Relaxed structures: GeSi2O6

One point defect at a time was put into GeSi2O6: Ge-on-Si antisite; Ge vacancy; Cu interstitial. The perfect cell has 36 atoms. Its lattice was held, and the atoms relaxed.

A neutral Ge-on-Si antisite in GeSi2O6 (C2), 36-atom cell, relaxed in r2SCAN:
36
Lattice="-5.488 4.8984 0.0062 -5.488 -4.8984 0.0062 0.0895 0 8.6441" pbc="T T T"
Ge -5.509 -2.662 0.032
O -4.193 3.274 0.549
O -4.182 -1.682 0.571
O -6.11 -3.66 1.31
O -6.111 1.246 1.256
O -3.06 0.339 1.816
O -8.528 0.343 1.859
Si -3.62 -1.164 1.997
Si -9.126 -1.149 1.997
Si -7.311 1.295 2.348
Si -1.863 1.291 2.346
O -7.928 -2.11 2.509
O -2.402 -2.103 2.503
O -4.881 3.673 3.034
O -4.829 -1.204 3.077
O -6.729 0.807 3.778
O -1.32 0.779 3.781
Ge -5.416 -0.181 4.346
Ge -5.464 4.705 4.297
O -9.608 0.824 4.735
O -4.125 0.844 4.894
O -6.015 -1.229 5.595
O -6.014 3.737 5.625
O -3.029 -1.917 6.119
O -8.489 -2.024 6.167
Ge -9.051 1.346 6.291
Si -3.556 1.361 6.32
Si -7.23 -1.131 6.67
Si -1.762 -1.06 6.667
O -7.698 0.407 6.844
O -2.308 0.453 6.825
O -4.872 -3.728 7.42
O -4.772 1.272 7.388
O -6.705 -1.645 8.11
O -6.726 3.277 8.096
Ge -5.414 2.276 8.645

A neutral Ge vacancy in GeSi2O6 (C2), 36-atom cell, spin-polarized, relaxed in r2SCAN:
{"group": "C2", "cell": {"a": 10.976, "b": 9.797, "c": 8.645, "beta": 90.53}, "sites": [["Ge", "2a", 0, 0.2694, 0], ["Ge", "2a", 0, 0.7705, 0], ["Ge", "2b", 0, 0.5156, 0.5], ["O", "4c", 0.045, 0.1235, 0.6596], ["O", "4c", 0.0543, 0.6179, 0.6486], ["O", "4c", 0.0569, 0.8728, 0.148], ["O", "4c", 0.0569, 0.3708, 0.1474], ["O", "4c", 0.1164, 0.1642, 0.9349], ["O", "4c", 0.1184, 0.6681, 0.937], ["O", "4c", 0.1204, 0.4145, 0.4382], ["O", "4c", 0.1232, 0.9196, 0.4402], ["O", "4c", 0.2195, 0.4622, 0.7936], ["O", "4c", 0.2231, 0.9636, 0.7872], ["O", "4c", 0.2233, 0.7138, 0.2905], ["O", "4c", 0.2238, 0.2124, 0.2874], ["Si", "4c", 0.167, 0.6152, 0.7711], ["Si", "4c", 0.1686, 0.1149, 0.7693], ["Si", "4c", 0.169, 0.3641, 0.2716], ["Si", "4c", 0.1703, 0.8672, 0.2688]]}

A neutral Cu interstitial in GeSi2O6 (C2), 36-atom cell, spin-polarized, relaxed in r2SCAN:
37
Lattice="-5.488 4.8984 0.0062 -5.488 -4.8984 0.0062 0.0895 0 8.6441" pbc="T T T"
O -4.124 -1.464 0.49
O -3.633 3.093 0.674
O -5.999 -3.529 1.227
O -6.055 1.337 1.207
O -2.936 0.474 1.772
Si -3.539 -1.012 1.931
O -8.436 0.368 1.994
Si -8.854 -1.195 2.143
Si -1.698 1.337 2.348
Si -7.221 1.406 2.314
O -2.36 -2.005 2.42
O -7.633 -2.063 2.771
O -4.777 -1.082 2.969
O -4.694 3.549 3.072
O -1.196 0.623 3.692
O -6.628 0.997 3.77
Ge -5.38 -0.104 4.261
Ge -5.423 4.52 4.299
O -9.703 0.721 4.861
O -4.054 0.819 4.873
O -6.06 -1.2 5.421
O -6.064 3.588 5.608
O -3.149 -2.051 5.821
O -8.437 -2.125 6.183
Si -9.048 1.333 6.176
Si -3.556 1.279 6.346
Si -1.915 -1.249 6.535
Si -7.223 -1.122 6.532
O -7.846 0.366 6.66
O -2.34 0.288 6.792
O -4.647 -3.612 7.444
O -4.78 1.215 7.384
O -7.156 2.788 7.873
O -6.581 -1.508 7.962
Cu -9.908 -0.437 8.349
Ge -5.496 2.405 8.51
Ge -5.332 -2.459 8.632
